Relaxed structures: CdZn3Se4

Biaxial strain was applied to CdZn3Se4 in the (110) plane. Positive strain is tensile. Indices refer to the conventional cell of the ordered crystal (P-4m2). The atoms and the rest of the lattice relaxed, so that the only stress is the imposed one.

CdZn3Se4 (P-4m2), relaxed in HSE06 (our DFT code):
{"group": "P-4m2", "cell": {"a": 4.096, "c": 11.694}, "sites": [["Cd", "1a", 0, 0, 0], ["Se", "2g", 0, 0.5, 0.1418], ["Se", "2g", 0, 0.5, 0.6196], ["Zn", "1d", 0, 0, 0.5], ["Zn", "2f", 0.5, 0.5, 0.2607]]}

CdZn3Se4 (P-4m2), relaxed in PBEsol+U (VASP):
{"group": "P-4m2", "cell": {"a": 4.034, "c": 11.521}, "sites": [["Cd", "1a", 0, 0, 0], ["Se", "2g", 0, 0.5, 0.1445], ["Se", "2g", 0, 0.5, 0.6189], ["Zn", "1d", 0, 0, 0.5], ["Zn", "2f", 0.5, 0.5, 0.2622]]}

CdZn3Se4 (P-4m2), relaxed in MS-PBEl (VASP):
{"group": "P-4m2", "cell": {"a": 4.12, "c": 11.659}, "sites": [["Cd", "1a", 0, 0, 0], ["Se", "2g", 0, 0.5, 0.143], ["Se", "2g", 0, 0.5, 0.6191], ["Zn", "1d", 0, 0, 0.5], ["Zn", "2f", 0.5, 0.5, 0.2619]]}

CdZn3Se4 (P-4m2), relaxed in LDA (CP2K):
{"group": "P-4m2", "cell": {"a": 4.017, "c": 11.473}, "sites": [["Cd", "1a", 0, 0, 0], ["Se", "2g", 0, 0.5, 0.1431], ["Se", "2g", 0, 0.5, 0.6193], ["Zn", "1d", 0, 0, 0.5], ["Zn", "2f", 0.5, 0.5, 0.2615]]}

CdZn3Se4 (P-4m2), -1.5% biaxial strain in the (110) plane, relaxed in HSE06 (our DFT code):
{"group": "C222", "cell": {"a": 5.706, "b": 5.897, "c": 11.519}, "sites": [["Cd", "2a", 0, 0, 0], ["Se", "4k", 0.25, 0.25, 0.3804], ["Se", "4k", 0.25, 0.25, 0.858], ["Zn", "2d", 0, 0, 0.5], ["Zn", "4j", 0, 0.5, 0.2609]]}

CdZn3Se4 (P-4m2), -1.5% biaxial strain in the (110) plane, relaxed in PBEsol (our DFT code):
{"group": "C222", "cell": {"a": 5.64, "b": 5.834, "c": 11.388}, "sites": [["Cd", "2a", 0, 0, 0], ["Se", "4k", 0.25, 0.25, 0.3807], ["Se", "4k", 0.25, 0.25, 0.8571], ["Zn", "2d", 0, 0, 0.5], ["Zn", "4j", 0, 0.5, 0.2613]]}

CdZn3Se4 (P-4m2), -1.5% biaxial strain in the (110) plane, relaxed in r2SCAN (our DFT code):
{"group": "C222", "cell": {"a": 5.674, "b": 5.867, "c": 11.474}, "sites": [["Cd", "2a", 0, 0, 0], ["Se", "4k", 0.25, 0.25, 0.3809], ["Se", "4k", 0.25, 0.25, 0.8567], ["Zn", "2d", 0, 0, 0.5], ["Zn", "4j", 0, 0.5, 0.2617]]}

CdZn3Se4 (P-4m2), -1.5% biaxial strain in the (110) plane, relaxed in PBEsol+U (VASP):
{"group": "C222", "cell": {"a": 5.619, "b": 5.811, "c": 11.349}, "sites": [["Cd", "2a", 0, 0, 0], ["Se", "4k", 0.25, 0.25, 0.3812], ["Se", "4k", 0.25, 0.25, 0.8553], ["Zn", "2d", 0, 0, 0.5], ["Zn", "4j", 0, 0.5, 0.2623]]}

CdZn3Se4 (P-4m2), -1.5% biaxial strain in the (110) plane, relaxed in MS-PBEl (VASP):
{"group": "C222", "cell": {"a": 5.738, "b": 5.909, "c": 11.486}, "sites": [["Cd", "2a", 0, 0, 0], ["Se", "4k", 0.25, 0.25, 0.3804], ["Se", "4k", 0.25, 0.25, 0.8574], ["Zn", "2d", 0, 0, 0.5], ["Zn", "4j", 0, 0.5, 0.2605]]}

CdZn3Se4 (P-4m2), -0.75% biaxial strain in the (110) plane, relaxed in HSE06 (our DFT code):
{"group": "C222", "cell": {"a": 5.749, "b": 5.845, "c": 11.607}, "sites": [["Cd", "2a", 0, 0, 0], ["Se", "4k", 0.25, 0.25, 0.3804], ["Se", "4k", 0.25, 0.25, 0.8581], ["Zn", "2d", 0, 0, 0.5], ["Zn", "4j", 0, 0.5, 0.2608]]}

CdZn3Se4 (P-4m2), -0.75% biaxial strain in the (110) plane, relaxed in PBEsol (our DFT code):
{"group": "C222", "cell": {"a": 5.683, "b": 5.78, "c": 11.475}, "sites": [["Cd", "2a", 0, 0, 0], ["Se", "4k", 0.25, 0.25, 0.3807], ["Se", "4k", 0.25, 0.25, 0.8572], ["Zn", "2d", 0, 0, 0.5], ["Zn", "4j", 0, 0.5, 0.2612]]}

CdZn3Se4 (P-4m2), -0.75% biaxial strain in the (110) plane, relaxed in r2SCAN (our DFT code):
{"group": "C222", "cell": {"a": 5.717, "b": 5.813, "c": 11.561}, "sites": [["Cd", "2a", 0, 0, 0], ["Se", "4k", 0.25, 0.25, 0.3809], ["Se", "4k", 0.25, 0.25, 0.8568], ["Zn", "2d", 0, 0, 0.5], ["Zn", "4j", 0, 0.5, 0.2616]]}

CdZn3Se4 (P-4m2), -0.75% biaxial strain in the (110) plane, relaxed in PBEsol+U (VASP):
{"group": "C222", "cell": {"a": 5.662, "b": 5.758, "c": 11.435}, "sites": [["Cd", "2a", 0, 0, 0], ["Se", "4k", 0.25, 0.25, 0.3812], ["Se", "4k", 0.25, 0.25, 0.8554], ["Zn", "2d", 0, 0, 0.5], ["Zn", "4j", 0, 0.5, 0.2622]]}

CdZn3Se4 (P-4m2), -0.75% biaxial strain in the (110) plane, relaxed in MS-PBEl (VASP):
{"group": "C222", "cell": {"a": 5.782, "b": 5.874, "c": 11.574}, "sites": [["Cd", "2a", 0, 0, 0], ["Se", "4k", 0.25, 0.25, 0.3801], ["Se", "4k", 0.25, 0.25, 0.8577], ["Zn", "2d", 0, 0, 0.5], ["Zn", "4j", 0, 0.5, 0.26]]}

CdZn3Se4 (P-4m2), +0.75% biaxial strain in the (110) plane, relaxed in HSE06 (our DFT code):
{"group": "C222", "cell": {"a": 5.739, "b": 5.836, "c": 11.782}, "sites": [["Cd", "2a", 0, 0, 0], ["Se", "4k", 0.25, 0.25, 0.1417], ["Se", "4k", 0.25, 0.25, 0.6197], ["Zn", "2d", 0, 0, 0.5], ["Zn", "4j", 0, 0.5, 0.2606]]}

CdZn3Se4 (P-4m2), +0.75% biaxial strain in the (110) plane, relaxed in PBEsol (our DFT code):
{"group": "C222", "cell": {"a": 5.671, "b": 5.769, "c": 11.648}, "sites": [["Cd", "2a", 0, 0, 0], ["Se", "4k", 0.25, 0.25, 0.1425], ["Se", "4k", 0.25, 0.25, 0.6194], ["Zn", "2d", 0, 0, 0.5], ["Zn", "4j", 0, 0.5, 0.2611]]}

CdZn3Se4 (P-4m2), +0.75% biaxial strain in the (110) plane, relaxed in r2SCAN (our DFT code):
{"group": "C222", "cell": {"a": 5.705, "b": 5.803, "c": 11.736}, "sites": [["Cd", "2a", 0, 0, 0], ["Se", "4k", 0.25, 0.25, 0.143], ["Se", "4k", 0.25, 0.25, 0.6192], ["Zn", "2d", 0, 0, 0.5], ["Zn", "4j", 0, 0.5, 0.2615]]}

CdZn3Se4 (P-4m2), +0.75% biaxial strain in the (110) plane, relaxed in PBEsol+U (VASP):
{"group": "C222", "cell": {"a": 5.651, "b": 5.747, "c": 11.608}, "sites": [["Cd", "2a", 0, 0, 0], ["Se", "4k", 0.25, 0.25, 0.1443], ["Se", "4k", 0.25, 0.25, 0.6189], ["Zn", "2d", 0, 0, 0.5], ["Zn", "4j", 0, 0.5, 0.2621]]}

CdZn3Se4 (P-4m2), +0.75% biaxial strain in the (110) plane, relaxed in MS-PBEl (VASP):
{"group": "C222", "cell": {"a": 5.777, "b": 5.869, "c": 11.749}, "sites": [["Cd", "2a", 0, 0, 0], ["Se", "4k", 0.25, 0.25, 0.1429], ["Se", "4k", 0.25, 0.25, 0.6191], ["Zn", "2d", 0, 0, 0.5], ["Zn", "4j", 0, 0.5, 0.2618]]}

CdZn3Se4 (P-4m2), +1.5% biaxial strain in the (110) plane, relaxed in HSE06 (our DFT code):
{"group": "C222", "cell": {"a": 5.685, "b": 5.879, "c": 11.87}, "sites": [["Cd", "2a", 0, 0, 0], ["Se", "4k", 0.25, 0.25, 0.1415], ["Se", "4k", 0.25, 0.25, 0.6197], ["Zn", "2d", 0, 0, 0.5], ["Zn", "4j", 0, 0.5, 0.2606]]}

CdZn3Se4 (P-4m2), +1.5% biaxial strain in the (110) plane, relaxed in PBEsol (our DFT code):
{"group": "C222", "cell": {"a": 5.616, "b": 5.812, "c": 11.735}, "sites": [["Cd", "2a", 0, 0, 0], ["Se", "4k", 0.25, 0.25, 0.1424], ["Se", "4k", 0.25, 0.25, 0.6194], ["Zn", "2d", 0, 0, 0.5], ["Zn", "4j", 0, 0.5, 0.261]]}

CdZn3Se4 (P-4m2), +1.5% biaxial strain in the (110) plane, relaxed in r2SCAN (our DFT code):
{"group": "C222", "cell": {"a": 5.65, "b": 5.846, "c": 11.823}, "sites": [["Cd", "2a", 0, 0, 0], ["Se", "4k", 0.25, 0.25, 0.1429], ["Se", "4k", 0.25, 0.25, 0.6192], ["Zn", "2d", 0, 0, 0.5], ["Zn", "4j", 0, 0.5, 0.2614]]}

CdZn3Se4 (P-4m2), +1.5% biaxial strain in the (110) plane, relaxed in PBEsol+U (VASP):
{"group": "C222", "cell": {"a": 5.596, "b": 5.79, "c": 11.695}, "sites": [["Cd", "2a", 0, 0, 0], ["Se", "4k", 0.25, 0.25, 0.1442], ["Se", "4k", 0.25, 0.25, 0.6189], ["Zn", "2d", 0, 0, 0.5], ["Zn", "4j", 0, 0.5, 0.262]]}

CdZn3Se4 (P-4m2), +1.5% biaxial strain in the (110) plane, relaxed in MS-PBEl (VASP):
{"group": "C222", "cell": {"a": 5.735, "b": 5.913, "c": 11.836}, "sites": [["Cd", "2a", 0, 0, 0], ["Se", "4k", 0.25, 0.25, 0.1428], ["Se", "4k", 0.25, 0.25, 0.6192], ["Zn", "2d", 0, 0, 0.5], ["Zn", "4j", 0, 0.5, 0.2617]]}

CdZn3Se4 (P-4m2), +1.5% biaxial strain in the (110) plane, relaxed in LDA (CP2K):
{"group": "C222", "cell": {"a": 5.572, "b": 5.767, "c": 11.646}, "sites": [["Cd", "2a", 0, 0, 0], ["Se", "4k", 0.25, 0.25, 0.1428], ["Se", "4k", 0.25, 0.25, 0.6194], ["Zn", "2d", 0, 0, 0.5], ["Zn", "4j", 0, 0.5, 0.2612]]}

CdZn3Se4 (P-4m2), +1.5% biaxial strain in the (110) plane, other dimensions held, relaxed in HSE06 (our DFT code):
{"group": "C222", "cell": {"a": 5.792, "b": 5.879, "c": 11.87}, "sites": [["Cd", "2a", 0, 0, 0], ["Se", "4k", 0.25, 0.25, 0.1415], ["Se", "4k", 0.25, 0.25, 0.6197], ["Zn", "2d", 0, 0, 0.5], ["Zn", "4j", 0, 0.5, 0.2605]]}

CdZn3Se4 (P-4m2), +1.5% biaxial strain in the (110) plane, other dimensions held, relaxed in PBEsol (our DFT code):
{"group": "C222", "cell": {"a": 5.726, "b": 5.812, "c": 11.735}, "sites": [["Cd", "2a", 0, 0, 0], ["Se", "4k", 0.25, 0.25, 0.1424], ["Se", "4k", 0.25, 0.25, 0.6195], ["Zn", "2d", 0, 0, 0.5], ["Zn", "4j", 0, 0.5, 0.261]]}

CdZn3Se4 (P-4m2), +1.5% biaxial strain in the (110) plane, other dimensions held, relaxed in r2SCAN (our DFT code):
{"group": "C222", "cell": {"a": 5.76, "b": 5.846, "c": 11.823}, "sites": [["Cd", "2a", 0, 0, 0], ["Se", "4k", 0.25, 0.25, 0.1429], ["Se", "4k", 0.25, 0.25, 0.6193], ["Zn", "2d", 0, 0, 0.5], ["Zn", "4j", 0, 0.5, 0.2614]]}

CdZn3Se4 (P-4m2), +1.5% biaxial strain in the (110) plane, other dimensions held, relaxed in PBEsol+U (VASP):
{"group": "C222", "cell": {"a": 5.705, "b": 5.79, "c": 11.695}, "sites": [["Cd", "2a", 0, 0, 0], ["Se", "4k", 0.25, 0.25, 0.1441], ["Se", "4k", 0.25, 0.25, 0.619], ["Zn", "2d", 0, 0, 0.5], ["Zn", "4j", 0, 0.5, 0.262]]}

CdZn3Se4 (P-4m2), +1.5% biaxial strain in the (110) plane, other dimensions held, relaxed in MS-PBEl (VASP):
{"group": "C222", "cell": {"a": 5.826, "b": 5.913, "c": 11.836}, "sites": [["Cd", "2a", 0, 0, 0], ["Se", "4k", 0.25, 0.25, 0.1426], ["Se", "4k", 0.25, 0.25, 0.6194], ["Zn", "2d", 0, 0, 0.5], ["Zn", "4j", 0, 0.5, 0.2612]]}
